Relaxed structures: Mo3SnS6Se2

In Mo3SnS6Se2, one Sn atom in 4 was replaced by Al or Ge. All runs used one cell of 48 atoms, in which the atoms and the lattice relaxed.

Al substituting for Sn in Mo3SnS6Se2 (P3m1), 1 in 4, relaxed in r2SCAN+rVV10:
{"group": "P3m1", "cell": {"a": 6.583, "c": 24.925}, "sites": [["Al", "1a", 0, 0, 0.6281], ["Mo", "1a", 0, 0, 0.1193], ["Mo", "1b", "1/3", "2/3", 0.3719], ["Mo", "1b", "1/3", "2/3", 0.876], ["Mo", "3d", 0, 0.5, 0.1193], ["Mo", "3d", 0.3333, 0.1667, 0.876], ["Mo", "3d", 0.3333, 0.1667, 0.3719], ["S", "1a", 0, 0, 0.3116], ["S", "1a", 0, 0, 0.8151], ["S", "1a", 0, 0, 0.9369], ["S", "1b", "1/3", "2/3", 0.0591], ["S", "1b", "1/3", "2/3", 0.5621], ["S", "1b", "1/3", "2/3", 0.6944], ["S", "3d", 0, 0.5, 0.9368], ["S", "3d", 0.0001, 0.5, 0.3117], ["S", "3d", 0.3183, 0.1592, 0.6921], ["S", "3d", 0.3188, 0.1594, 0.5642], ["S", "3d", 0.3333, 0.1667, 0.0591], ["S", "3d", 0.5001, 0.0001, 0.815], ["Se", "1a", 0, 0, 0.4391], ["Se", "1b", "1/3", "2/3", 0.1865], ["Se", "3d", 0.3333, "1/6", 0.1865], ["Se", "3d", 0.5001, 0.0002, 0.4392], ["Sn", "3d", 0.5008, 0.0017, 0.6283]]}

Al substituting for Sn in Mo3SnS6Se2 (P3m1), 1 in 4, relaxed in rVV10:
{"group": "P3m1", "cell": {"a": 6.683, "c": 24.881}, "sites": [["Al", "1a", 0, 0, 0.6283], ["Mo", "1a", 0, 0, 0.1189], ["Mo", "1b", "1/3", "2/3", 0.3721], ["Mo", "1b", "1/3", "2/3", 0.8756], ["Mo", "3d", 0, 0.5, 0.1189], ["Mo", "3d", 0.3333, 0.1667, 0.8756], ["Mo", "3d", 0.3334, 0.1667, 0.372], ["S", "1a", 0, 0, 0.3111], ["S", "1a", 0, 0, 0.8138], ["S", "1a", 0, 0, 0.9373], ["S", "1b", "1/3", "2/3", 0.0579], ["S", "1b", "1/3", "2/3", 0.5609], ["S", "1b", "1/3", "2/3", 0.696], ["S", "3d", 0.0001, 0.5, 0.9372], ["S", "3d", 0.0001, 0.5001, 0.3111], ["S", "3d", 0.3166, 0.1583, 0.6933], ["S", "3d", 0.3173, 0.1586, 0.5633], ["S", "3d", 0.3333, 0.1667, 0.0579], ["S", "3d", 0.5001, 0.0002, 0.8137], ["Se", "1a", 0, 0, 0.4406], ["Se", "1b", "1/3", "2/3", 0.1875], ["Se", "3d", 0.3333, 0.1667, 0.1875], ["Se", "3d", 0.5001, 0.0003, 0.4408], ["Sn", "3d", 0.5008, 0.0017, 0.6286]]}

Ge substituting for Sn in Mo3SnS6Se2 (P3m1), 1 in 4, relaxed in r2SCAN+rVV10:
{"group": "P3m1", "cell": {"a": 6.589, "c": 25.287}, "sites": [["Ge", "1a", 0, 0, 0.7072], ["Mo", "1a", 0, 0, 0.1181], ["Mo", "1b", "1/3", "2/3", 0.3677], ["Mo", "1b", "1/3", "2/3", 0.8783], ["Mo", "3d", 0.3334, 0.1667, 0.3675], ["Mo", "3d", 0.3352, 0.1676, 0.8771], ["Mo", "3d", 0.5, 0, 0.118], ["S", "1a", 0, 0, 0.3081], ["S", "1a", 0, 0, 0.8174], ["S", "1a", 0, 0, 0.9368], ["S", "1b", "1/3", "2/3", 0.0586], ["S", "1b", "1/3", "2/3", 0.5476], ["S", "1b", "1/3", "2/3", 0.6798], ["S", "3d", 0.0003, 0.5001, 0.3081], ["S", "3d", 0.0026, 0.5013, 0.8176], ["S", "3d", 0.3011, 0.1505, 0.5662], ["S", "3d", 0.3332, 0.1666, 0.0586], ["S", "3d", 0.3704, 0.1852, 0.703], ["S", "3d", 0.5008, 0.0017, 0.9378], ["Se", "1a", 0, 0, 0.4338], ["Se", "1b", "1/3", "2/3", 0.1842], ["Se", "3d", 0.3334, 0.1667, 0.1842], ["Se", "3d", 0.5006, 0.0012, 0.4337], ["Sn", "3d", 0.0057, 0.5028, 0.6154]]}

Ge substituting for Sn in Mo3SnS6Se2 (P3m1), 1 in 4, relaxed in rVV10:
{"group": "P3m1", "cell": {"a": 6.682, "c": 25.429}, "sites": [["Ge", "1a", 0, 0, 0.7064], ["Mo", "1a", 0, 0, 0.1183], ["Mo", "1b", "1/3", "2/3", 0.3667], ["Mo", "1b", "1/3", "2/3", 0.8802], ["Mo", "3d", 0.3335, 0.1667, 0.3664], ["Mo", "3d", 0.3353, 0.1676, 0.8794], ["Mo", "3d", 0.5, 0, 0.1183], ["S", "1a", 0, 0, 0.3067], ["S", "1a", 0, 0, 0.8196], ["S", "1a", 0, 0, 0.9397], ["S", "1b", "1/3", "2/3", 0.0586], ["S", "1b", "1/3", "2/3", 0.5443], ["S", "1b", "1/3", "2/3", 0.6788], ["S", "3d", 0.0003, 0.5002, 0.3067], ["S", "3d", 0.0019, 0.501, 0.8192], ["S", "3d", 0.2976, 0.1488, 0.5629], ["S", "3d", 0.3332, 0.1666, 0.0586], ["S", "3d", 0.371, 0.1855, 0.7031], ["S", "3d", 0.5006, 0.0011, 0.9404], ["Se", "1a", 0, 0, 0.4337], ["Se", "1b", "1/3", "2/3", 0.1854], ["Se", "3d", 0.3334, 0.1667, 0.1854], ["Se", "3d", 0.5007, 0.0014, 0.4336], ["Sn", "3d", 0.0051, 0.5026, 0.6131]]}
